Computed properties of Re3SnS4Se4 (Pmm2)

Re3SnS4Se4 was derived from Mo3SnS4Se4 (Pmm2; itself made from MoS2 by substitution) by replacing Mo by Re.

GPAW relaxed the cell in PBE+D3(BJ), with GPAW's PBE PAW data sets, plane waves to 550 eV, Gaussian smearing of 0.1 eV, D3(BJ) dispersion. That geometry also served for r2SCAN+rVV10 (VASP).

Computing times, on virtual CPUs of a shared server
Method | k-points | One run
PBE+D3(BJ) (GPAW) | 11×3×6 | 2.5 min on 8 CPUs
r2SCAN+rVV10 (VASP) | 11×3×6 | not given
One run is the wall time to compute the 12-atom cell from scratch, at fixed geometry with those k-points, plus any analysis of its bands, orbitals and charges, which differs between methods.

The density of states is a broadened average over interpolated bands, and can be 20% or more from the value at the Fermi level itself. The formation energy's elemental references include the S8 molecule.

The crystal is orthorhombic (Pmm2). Its primitive cell in extended XYZ format, in Å:
12
Lattice="0 3.1591 0 0 0 12.1076 6.1951 0 0" pbc="T T T"
S 2.144 0 1.568
S 2.144 0 10.539
S 4.2 0 4.531
S 4.2 0 7.577
Se 0.725 1.58 4.288
Se 0.725 1.58 7.819
Se 5.31 1.58 1.446
Se 5.31 1.58 10.661
Re 1.31 1.58 0
Re 5.115 1.58 6.054
Re 3.917 0 0
Sn 2.07 0 6.054

Property | PBE+D3(BJ) | r2SCAN+rVV10
Formation energy (eV/atom) | −0.268 | n/a
Volume per atom (Å³) | 19.75 | n/a
Density of states within 0.4 eV of E_F (states/eV per atom) | 0.34 | 0.29

It has no band gap in PBE+D3(BJ), and the states at the Fermi level are mainly Re d and Se p.